Relaxed structures: Cd2Hg2SeTe3

In Cd2Hg2SeTe3, every Cd atom was replaced by Mg, Mn or Zn. Each began in the structure of Cd2Hg2SeTe3, and the atoms and the lattice relaxed within its symmetry.

Cd2Hg2SeTe3 (P3m1), relaxed in HSE06 (our DFT code):
{"group": "P3m1", "cell": {"a": 4.571, "c": 14.976}, "sites": [["Cd", "1a", 0, 0, 0.247], ["Cd", "1c", "2/3", "1/3", 0.5035], ["Hg", "1a", 0, 0, 0.7594], ["Hg", "1c", "2/3", "1/3", 0.9907], ["Se", "1a", 0, 0, 0.9386], ["Te", "1a", 0, 0, 0.4368], ["Te", "1c", "2/3", "1/3", 0.1807], ["Te", "1c", "2/3", "1/3", 0.6933]]}

Cd2Hg2SeTe3 (P3m1), relaxed in SCAN0 (VASP):
{"group": "P3m1", "cell": {"a": 4.527, "c": 14.785}, "sites": [["Cd", "1a", 0, 0, 0.2472], ["Cd", "1c", "2/3", "1/3", 0.5042], ["Hg", "1a", 0, 0, 0.7574], ["Hg", "1c", "2/3", "1/3", 0.9916], ["Se", "1a", 0, 0, 0.938], ["Te", "1a", 0, 0, 0.437], ["Te", "1c", "2/3", "1/3", 0.1804], ["Te", "1c", "2/3", "1/3", 0.6942]]}

Cd2Hg2SeTe3 (P3m1), relaxed in LDA (CP2K):
{"group": "P3m1", "cell": {"a": 4.495, "c": 14.754}, "sites": [["Cd", "1a", 0, 0, 0.2474], ["Cd", "1c", "2/3", "1/3", 0.5036], ["Hg", "1a", 0, 0, 0.7602], ["Hg", "1c", "2/3", "1/3", 0.9897], ["Se", "1a", 0, 0, 0.939], ["Te", "1a", 0, 0, 0.4368], ["Te", "1c", "2/3", "1/3", 0.1805], ["Te", "1c", "2/3", "1/3", 0.6928]]}

Mg2Hg2SeTe3 (P3m1), relaxed in HSE06 (our DFT code):
{"group": "P3m1", "cell": {"a": 4.54, "c": 14.825}, "sites": [["Hg", "1a", 0, 0, 0.7584], ["Hg", "1c", "2/3", "1/3", 0.9931], ["Mg", "1a", 0, 0, 0.2476], ["Mg", "1c", "2/3", "1/3", 0.5003], ["Se", "1a", 0, 0, 0.9392], ["Te", "1a", 0, 0, 0.4367], ["Te", "1c", "2/3", "1/3", 0.1851], ["Te", "1c", "2/3", "1/3", 0.6897]]}

Mn2Hg2SeTe3 (P3m1), spin-polarized, not the ground state, relaxed in HSE06 (our DFT code):
{"group": "P3m1", "cell": {"a": 4.522, "c": 14.75}, "sites": [["Hg", "1a", 0, 0, 0.7577], ["Hg", "1c", "2/3", "1/3", 0.994], ["Mn", "1a", 0, 0, 0.2485], ["Mn", "1c", "2/3", "1/3", 0.4996], ["Se", "1a", 0, 0, 0.9391], ["Te", "1a", 0, 0, 0.4368], ["Te", "1c", "2/3", "1/3", 0.187], ["Te", "1c", "2/3", "1/3", 0.6872]]}

Zn2Hg2SeTe3 (P3m1), relaxed in HSE06 (our DFT code):
{"group": "P3m1", "cell": {"a": 4.417, "c": 14.538}, "sites": [["Hg", "1a", 0, 0, 0.7553], ["Hg", "1c", "2/3", "1/3", 0.9993], ["Se", "1a", 0, 0, 0.9381], ["Te", "1a", 0, 0, 0.4366], ["Te", "1c", "2/3", "1/3", 0.1941], ["Te", "1c", "2/3", "1/3", 0.6785], ["Zn", "1a", 0, 0, 0.2528], ["Zn", "1c", "2/3", "1/3", 0.4954]]}

Zn2Hg2SeTe3 (P3m1), relaxed in LDA (CP2K):
{"group": "P3m1", "cell": {"a": 4.335, "c": 14.331}, "sites": [["Hg", "1a", 0, 0, 0.7563], ["Hg", "1c", "2/3", "1/3", 0.9998], ["Se", "1a", 0, 0, 0.9383], ["Te", "1a", 0, 0, 0.4363], ["Te", "1c", "2/3", "1/3", 0.1952], ["Te", "1c", "2/3", "1/3", 0.6765], ["Zn", "1a", 0, 0, 0.2532], ["Zn", "1c", "2/3", "1/3", 0.4944]]}

Mg2Hg2SeTe3 (P3m1), held on the lattice of Cd2Hg2SeTe3, relaxed in r2SCAN (our DFT code):
{"group": "P3m1", "cell": {"a": 4.573, "c": 14.984}, "sites": [["Hg", "1a", 0, 0, 0.7587], ["Hg", "1c", "2/3", "1/3", 0.993], ["Mg", "1a", 0, 0, 0.2475], ["Mg", "1c", "2/3", "1/3", 0.5003], ["Se", "1a", 0, 0, 0.939], ["Te", "1a", 0, 0, 0.4366], ["Te", "1c", "2/3", "1/3", 0.1851], ["Te", "1c", "2/3", "1/3", 0.6897]]}

Mg2Hg2SeTe3 (P3m1), held on the lattice of Cd2Hg2SeTe3, relaxed in PBEsol (our DFT code):
{"group": "P3m1", "cell": {"a": 4.528, "c": 14.838}, "sites": [["Hg", "1a", 0, 0, 0.7592], ["Hg", "1c", "2/3", "1/3", 0.9921], ["Mg", "1a", 0, 0, 0.2472], ["Mg", "1c", "2/3", "1/3", 0.5011], ["Se", "1a", 0, 0, 0.9391], ["Te", "1a", 0, 0, 0.4366], ["Te", "1c", "2/3", "1/3", 0.1836], ["Te", "1c", "2/3", "1/3", 0.691]]}

Mg2Hg2SeTe3 (P3m1), held on the lattice of Cd2Hg2SeTe3, relaxed in HSE06 (our DFT code):
{"group": "P3m1", "cell": {"a": 4.572, "c": 14.972}, "sites": [["Hg", "1a", 0, 0, 0.7584], ["Hg", "1c", "2/3", "1/3", 0.9932], ["Mg", "1a", 0, 0, 0.2476], ["Mg", "1c", "2/3", "1/3", 0.5006], ["Se", "1a", 0, 0, 0.9388], ["Te", "1a", 0, 0, 0.4367], ["Te", "1c", "2/3", "1/3", 0.1848], ["Te", "1c", "2/3", "1/3", 0.69]]}
